Relaxed structures: In5AlP6

One point defect at a time was put into In5AlP6: In vacancy (site 1 of 3); In vacancy (site 3 of 3); Al-on-In antisite (site 3 of 3). The perfect cell has 24 atoms. Its lattice was held, and the atoms relaxed.

In5AlP6 (P-4m2), relaxed in PBE (Quantum ESPRESSO):
{"group": "P-4m2", "cell": {"a": 4.159, "c": 17.661}, "sites": [["Al", "1c", 0.5, 0.5, 0.5], ["In", "1a", 0, 0, 0], ["In", "2e", 0, 0, 0.3425], ["In", "2f", 0.5, 0.5, 0.1713], ["P", "2g", 0, 0.5, 0.2569], ["P", "2g", 0, 0.5, 0.5711], ["P", "2g", 0, 0.5, 0.9143]]}

A neutral In vacancy (site 3 of 3) in In5AlP6 (P-4m2), 24-atom cell, spin-polarized, relaxed in PBE (Quantum ESPRESSO):
{"group": "I-42m", "cell": {"a": 5.882, "c": 35.322}, "sites": [["Al", "4d", 0, 0.5, 0.25], ["In", "2b", 0, 0, 0.5], ["In", "4e", 0, 0, 0.1699], ["In", "4e", 0, 0, 0.3298], ["In", "8h", 0, 0.5, 0.0828], ["P", "8i", 0.2413, 0.2413, 0.0405], ["P", "8i", 0.2492, 0.2492, 0.3729], ["P", "8i", 0.2498, 0.2498, 0.214]]}

A neutral Al-on-In antisite (site 3 of 3) in In5AlP6 (P-4m2), 24-atom cell, relaxed in PBE (Quantum ESPRESSO):
{"group": "I-42m", "cell": {"a": 5.882, "c": 35.322}, "sites": [["Al", "2a", 0, 0, 0], ["Al", "4d", 0, 0.5, 0.25], ["In", "2b", 0, 0, 0.5], ["In", "4e", 0, 0, 0.1694], ["In", "4e", 0, 0, 0.3295], ["In", "8h", 0, 0.5, 0.0832], ["P", "8i", 0.2369, 0.2369, 0.0397], ["P", "8i", 0.2477, 0.2477, 0.3734], ["P", "8i", 0.2488, 0.2488, 0.2138]]}
